Relaxed structures: HfPdSi

Films of HfPdSi with (001) faces were cut to different thicknesses. Each has the bulk's composition, and bare surfaces. The in-plane lattice was held at the bulk's, and all atoms relaxed.

The (001) surface of HfPdSi (Pnma), 3.8 Å film, relaxed in PBEsol (Quantum ESPRESSO):
6
Lattice="6.5398 0 0 0 3.864 0 0 0 15.6949" pbc="T T F"
Si 5.107 0.966 6.813
Hf 3.079 2.898 6.766
Pd 0.951 0.966 7.615
Pd 5.589 2.898 8.08
Hf 3.461 0.966 8.929
Si 1.433 2.898 8.882

The (001) surface of HfPdSi (Pnma), 7.5 Å film, relaxed in PBEsol (Quantum ESPRESSO):
12
Lattice="6.5398 0 0 0 3.864 0 0 0 19.4538" pbc="T T F"
Hf 3.124 2.898 6.675
Si 5.045 0.966 6.834
Pd 0.985 0.966 7.4
Pd 5.566 2.898 8.295
Si 1.486 2.898 8.82
Hf 3.413 0.966 9.16
Hf 0.143 0.966 10.294
Si 4.756 2.898 10.634
Pd 2.296 2.898 11.159
Pd 4.255 0.966 12.054
Si 1.775 0.966 12.62
Hf 6.394 2.898 12.779

The (001) surface of HfPdSi (Pnma), 15.0 Å film, relaxed in r2SCAN (VASP):
24
Lattice="6.5635 0 0 0 3.8698 0 0 0 26.9717" pbc="T T F"
Hf 3.155 2.902 6.646
Si 4.996 0.967 6.814
Pd 0.971 0.967 7.382
Pd 5.601 2.902 8.287
Si 1.528 2.902 8.773
Hf 3.468 0.967 9.188
Hf 0.16 0.967 10.252
Si 4.872 2.902 10.653
Pd 2.342 2.902 11.119
Pd 4.211 0.967 12.07
Si 1.696 0.967 12.531
Hf 6.382 2.902 12.946
Hf 3.101 2.902 14.026
Si 4.978 0.967 14.441
Pd 0.929 0.967 14.902
Pd 5.623 2.902 15.853
Si 1.59 2.902 16.318
Hf 3.442 0.967 16.72
Hf 0.186 0.967 17.783
Si 4.81 2.902 18.198
Pd 2.319 2.902 18.685
Pd 4.253 0.967 19.589
Si 1.714 0.967 20.158
Hf 6.437 2.902 20.326

The (001) surface of HfPdSi (Pnma), 15.0 Å film, relaxed in PBEsol (Quantum ESPRESSO):
24
Lattice="6.5398 0 0 0 3.864 0 0 0 26.9717" pbc="T T F"
Hf 3.13 2.898 6.649
Si 5.007 0.966 6.823
Pd 0.97 0.966 7.397
Pd 5.58 2.898 8.292
Si 1.512 2.898 8.786
Hf 3.453 0.966 9.19
Hf 0.156 0.966 10.262
Si 4.844 2.898 10.657
Pd 2.332 2.898 11.125
Pd 4.196 0.966 12.069
Si 1.698 0.966 12.532
Hf 6.36 2.898 12.945
Hf 3.09 2.898 14.026
Si 4.968 0.966 14.44
Pd 0.926 0.966 14.902
Pd 5.602 2.898 15.847
Si 1.574 2.898 16.315
Hf 3.426 0.966 16.71
Hf 0.183 0.966 17.782
Si 4.782 2.898 18.186
Pd 2.31 2.898 18.68
Pd 4.24 0.966 19.575
Si 1.737 0.966 20.149
Hf 6.4 2.898 20.323
